Crystal record: Zn3Sb2O6 (P21/c)

Zn3Sb2O6 was modelled from Zn3As2O6 (P21/c) by replacing As by Sb.

Structure relaxed by PBEsol in our DFT code. Also run on that structure: the hybrid HSE06 (our DFT code). Relaxed separately: the machine-learned potential SevenNet-0+D3(BJ).

Computing times, on virtual CPUs of a shared AMD EPYC server
Method | k-points | One run
PBEsol (our DFT code) | 3×4×2 | 80 s on 2 CPUs
r2SCAN (our DFT code) | 3×4×2 | 41 s on 4 CPUs
DD-RSH-CAM (VASP) | 2×2×1 | not given
HSE06 (our DFT code) | 2×3×1 | 92 s on 4 CPUs
SevenNet-0+D3(BJ) | n/a | under 1 s on 1 CPU
One run is the wall time to compute the 44-atom cell from scratch, at fixed geometry with those k-points, plus any analysis of its bands, orbitals and charges, which differs between methods. One run of DD-RSH-CAM (VASP) leaves out the run for its permittivity. Semilocal runs correct the energies, forces and stresses of HSE06 (our DFT code) for a coarse k-mesh, and a single run's time leaves them out.

Spin-orbit coupling is left out of the properties listed below, though the crystal holds Sb. The HSE06 k-mesh is coarse, which can put its gap about 0.05 eV off.

data_Zn3Sb2O6
_symmetry_space_group_name_H-M 'P21/c'
_symmetry_Int_Tables_number 14
_cell_length_a 8.284
_cell_length_b 5.338
_cell_length_c 15.78
_cell_angle_alpha 90
_cell_angle_beta 98.1
_cell_angle_gamma 90
loop_
_atom_site_label
_atom_site_fract_x
_atom_site_fract_y
_atom_site_fract_z
O1 0.3593 0.4573 0.0333
O2 0.2403 0.0182 0.3548
O3 0.0869 0.4793 0.2863
O4 0.3924 0.4949 0.4017
O5 0.4216 0.3014 0.202
O6 0.2622 0.7852 0.1684
Zn1 0.1252 0.8398 0.26
Zn2 0.5854 0.3462 0.0681
Zn3 0.5233 0.4428 0.3094
Sb1 0.2289 0.4361 0.1289
Sb2 0.1782 0.3395 0.4016

At 0 K, PBEsol finds no imaginary vibration at the zone centre.

Property | PBEsol | HSE06 | SevenNet-0+D3(BJ)
Band gap (eV) | 2.99 | 4.15 | n/a
Formation energy (eV/atom) | −1.382 | n/a | −1.401
Volume per atom (Å³) | 15.70 | n/a | 15.57
Mean static permittivity | 10.3 | n/a | n/a
Bulk modulus (GPa) | 22 | n/a | 26
Harmonic-mean electron mass (m_e) | 1.823 | 2.098 | n/a

In PBEsol the gap is indirect; the valence edge is mainly O p; the conduction edge is mainly Sb p and O p. The hybrid DD-RSH-CAM in the program VASP disagrees on the band gap, giving 5.19 eV.